Relaxed structures: Ti2Nb2VN5

In Ti2Nb2VN5, every Nb atom was replaced by Mo, Hf, Ta or W. Each began in the structure of Ti2Nb2VN5, and the atoms and the lattice relaxed within its symmetry.

Ti2W2VN5 (I4mm), held on the lattice of Ti2Nb2VN5, relaxed in PBEsol (VASP):
{"group": "I4mm", "cell": {"a": 3.014, "c": 21.35}, "sites": [["N", "2a", 0, 0, 0.1036], ["N", "2a", 0, 0, 0.295], ["N", "2a", 0, 0, 0.4973], ["N", "2a", 0, 0, 0.6993], ["N", "2a", 0, 0, 0.9051], ["Ti", "2a", 0, 0, 0.1962], ["Ti", "2a", 0, 0, 0.3935], ["V", "2a", 0, 0, 0.5981], ["W", "2a", 0, 0, 0.0085], ["W", "2a", 0, 0, 0.8034]]}
